Relaxed structures: Ag2GeTe3

In Ag2GeTe3, one Ge atom in 6 was replaced by Si, Ga or Nb. All runs used one cell of 36 atoms, in which the atoms and the lattice relaxed.

Si substituting for Ge in Ag2GeTe3 (Cc), 1 in 6, relaxed in r2SCAN:
36
Lattice="1.5127 -6.7681 7.2724 1.5048 6.7765 7.2817 -9.8901 0.011 7.1914" pbc="T T T"
Te 0.009 1.155 2.83
Ag -1.088 -1.221 3.707
Te -4.87 1.021 6.145
Te -1.199 3.573 6.266
Te -1.053 -1.129 6.484
Ag -2.37 -3.517 7.124
Ge -6.241 -1.098 7.063
Si 1.361 -1.092 7.123
Ag 1.389 3.243 7.194
Ag -2.23 1.247 7.311
Te 1.597 -0.999 9.734
Te -6.023 -1.016 9.771
Te -2.224 5.765 9.798
Te -2.34 -3.548 9.897
Te -6.149 3.199 9.906
Te 1.452 3.229 9.958
Te -2.29 1.163 10.072
Ge -3.58 -5.66 10.711
Ge -7.399 1.087 10.707
Ge 0.205 1.104 10.712
Ag -7.348 -3.234 10.783
Ag 0.269 -3.217 10.768
Ag -3.55 3.544 10.794
Ag -3.378 -1.226 10.94
Te -7.208 0.978 13.433
Te 0.438 1.017 13.417
Te -7.316 -3.135 13.564
Te -3.489 3.562 13.559
Te -3.424 -1.138 13.705
Te -7.228 5.635 13.682
Ag -4.687 -3.519 14.411
Ge -0.93 -1.09 14.362
Ag -8.33 -5.521 14.526
Ag -4.539 1.234 14.583
Te -4.57 1.169 17.348
Ag -5.652 -1.23 18.188

Si substituting for Ge in Ag2GeTe3 (Cc), 1 in 6, relaxed in PBEsol:
36
Lattice="1.4413 -6.6668 7.175 1.4353 6.6725 7.1814 -9.8802 0.0079 7.1875" pbc="T T T"
Te -0.033 1.153 2.761
Ag -1.137 -1.159 3.651
Te -4.875 1.034 6.149
Te -1.226 3.467 6.199
Te -1.116 -1.124 6.383
Ge -6.246 -1.101 7.033
Si 1.307 -1.094 7.031
Ag -2.408 -3.453 7.074
Ag 1.324 3.199 7.113
Ag -2.294 1.189 7.224
Te 1.518 -1.017 9.637
Te -6.05 -1.034 9.737
Te -2.279 5.643 9.739
Te -2.387 -3.443 9.798
Te -6.169 3.199 9.838
Te 1.377 3.233 9.829
Te -2.376 1.157 9.941
Ge -3.629 -5.56 10.622
Ge -7.422 1.082 10.646
Ge 0.129 1.101 10.591
Ag -7.379 -3.198 10.722
Ag 0.184 -3.174 10.652
Ag -3.61 3.478 10.713
Ag -3.47 -1.171 10.816
Te 0.335 1.032 13.293
Te -7.259 0.987 13.372
Te -3.559 3.445 13.429
Te -7.359 -3.143 13.455
Te -3.534 -1.141 13.537
Te -7.313 5.53 13.542
Ge -1.031 -1.09 14.209
Ag -4.772 -3.465 14.295
Ag -8.412 -5.477 14.402
Ag -4.658 1.168 14.426
Te -4.697 1.158 17.148
Ag -5.797 -1.177 17.993

Ga substituting for Ge in Ag2GeTe3 (Cc), 1 in 6, relaxed in r2SCAN:
36
Lattice="1.4509 -6.7617 7.2382 1.4473 6.7591 7.2366 -10.0103 0.0018 7.2573" pbc="T T T"
Te 0.011 1.154 2.791
Ag -1.156 -1.208 3.655
Te -4.977 1.016 6.163
Te -1.262 3.527 6.339
Te -1.213 -1.134 6.397
Ge -6.343 -1.105 7.096
Ga 1.276 -1.109 7.051
Ag -2.447 -3.471 7.174
Ag 1.365 3.267 7.179
Ag -2.355 1.192 7.304
Te -6.168 -1.026 9.803
Te 1.477 -1.019 9.769
Te -2.334 5.742 9.773
Te -2.413 -3.541 9.931
Te -6.244 3.229 9.933
Te 1.396 3.219 9.937
Te -2.362 1.159 10.063
Ge -3.702 -5.652 10.694
Ge -7.511 1.12 10.747
Ge 0.144 1.084 10.704
Ag -7.438 -3.281 10.83
Ag 0.209 -3.253 10.818
Ag -3.632 3.517 10.821
Ag -3.53 -1.212 10.886
Te -7.365 1.031 13.417
Te 0.298 1.039 13.414
Te -7.429 -3.216 13.572
Te -3.567 -1.167 13.65
Te -3.634 3.53 13.575
Te -7.383 5.614 13.665
Ge -1.073 -1.1 14.308
Ag -4.833 -3.524 14.418
Ag -8.519 -5.536 14.522
Ag -4.755 1.185 14.49
Te -4.741 1.129 17.254
Ag -5.931 -1.214 18.141

Ga substituting for Ge in Ag2GeTe3 (Cc), 1 in 6, relaxed in PBEsol:
36
Lattice="1.3952 -6.6583 7.1831 1.3831 6.6545 7.1821 -9.9483 0.0084 7.2729" pbc="T T T"
Te -0.038 1.165 2.751
Ag -1.187 -1.14 3.63
Te -4.951 1.024 6.194
Te -1.25 -1.133 6.337
Te -1.279 3.415 6.281
Ga 1.239 -1.107 7.024
Ag -2.461 -3.432 7.139
Ge -6.3 -1.109 7.108
Ag 1.296 3.216 7.138
Ag -2.391 1.141 7.262
Te 1.425 -1.018 9.724
Te -6.145 -1.031 9.815
Te -2.368 5.63 9.755
Te -2.436 -3.424 9.854
Te -6.246 3.233 9.894
Te 1.326 3.239 9.851
Te -2.427 1.162 9.977
Ge 0.086 1.095 10.644
Ge -3.708 -5.541 10.666
Ag 0.131 -3.186 10.749
Ag -7.428 -3.225 10.807
Ag -3.562 -1.155 10.833
Ge -7.492 1.11 10.751
Ag -3.68 3.467 10.768
Te -7.357 1.04 13.43
Te 0.23 1.039 13.354
Te -7.434 -3.215 13.514
Te -3.659 3.42 13.479
Te -3.64 -1.17 13.551
Te -7.409 5.514 13.599
Ge -1.138 -1.106 14.234
Ag -4.878 -3.472 14.369
Ag -4.78 1.136 14.425
Ag -8.525 -5.489 14.488
Te -4.818 1.134 17.142
Ag -5.967 -1.153 18.064

Nb substituting for Ge in Ag2GeTe3 (Cc), 1 in 6, spin-polarized, relaxed in r2SCAN:
36
Lattice="1.4755 -6.7752 7.3024 1.4491 6.7747 7.3071 -9.9984 0.0223 7.3046" pbc="T T T"
Te 0.012 1.199 2.771
Ag -1.202 -1.135 3.563
Te -4.931 0.984 6.166
Te -1.131 -1.145 6.391
Te -1.239 3.553 6.437
Ge -6.322 -1.118 7.124
Nb 1.364 -1.063 7.2
Ag -2.456 -3.46 7.262
Ag -2.335 1.172 7.383
Ag 1.374 3.289 7.384
Te -6.133 -0.988 9.834
Te -2.39 5.739 9.849
Te 1.452 -1.03 9.91
Te -6.257 3.261 9.912
Te -2.406 -3.538 10.028
Te -2.364 1.174 10.138
Te 1.419 3.252 10.131
Ge -3.684 -5.661 10.759
Ge 0.128 1.125 10.844
Ge -7.488 1.159 10.773
Ag -7.369 -3.237 10.922
Ag -3.696 3.508 10.9
Ag 0.192 -3.306 10.996
Ag -3.509 -1.199 10.986
Te -7.327 1.091 13.507
Te 0.282 1.059 13.551
Te -7.396 -3.211 13.732
Te -3.604 3.55 13.656
Te -7.356 5.597 13.741
Te -3.54 -1.136 13.758
Ge -1.053 -1.1 14.449
Ag -4.713 -3.556 14.462
Ag -8.521 -5.629 14.61
Ag -4.679 1.225 14.656
Te -4.732 1.164 17.425
Ag -5.862 -1.221 18.274

Nb substituting for Ge in Ag2GeTe3 (Cc), 1 in 6, spin-polarized, relaxed in PBEsol:
36
Lattice="1.4319 -6.6608 7.2306 1.3902 6.6612 7.2394 -9.9337 0.0355 7.2921" pbc="T T T"
Te -0.027 1.198 2.703
Ag -1.233 -1.068 3.538
Te -4.889 0.985 6.158
Te -1.149 -1.117 6.314
Te -1.243 3.444 6.368
Ge -6.285 -1.122 7.104
Nb 1.326 -1.028 7.149
Ag -2.45 -3.388 7.205
Ag -2.362 1.127 7.331
Ag 1.295 3.222 7.372
Te -6.111 -0.992 9.814
Te 1.453 -1.047 9.802
Te -6.245 3.246 9.813
Te -2.42 5.621 9.811
Te -2.401 -3.387 9.927
Te -2.433 1.206 10.036
Te 1.36 3.255 10.072
Ge -3.67 -5.525 10.685
Ge -7.466 1.153 10.73
Ge 0.071 1.101 10.757
Ag -7.345 -3.185 10.888
Ag 0.152 -3.241 10.897
Ag -3.544 -1.119 10.892
Ag -3.759 3.477 10.852
Te -7.317 1.128 13.479
Te 0.233 1.077 13.464
Te -3.6 -1.137 13.616
Te -3.619 3.427 13.553
Te -7.387 5.473 13.64
Te -7.411 -3.163 13.656
Ag -4.76 -3.507 14.333
Ge -1.102 -1.09 14.342
Ag -8.5 -5.558 14.503
Ag -4.716 1.157 14.554
Te -4.788 1.166 17.278
Ag -5.856 -1.18 18.155
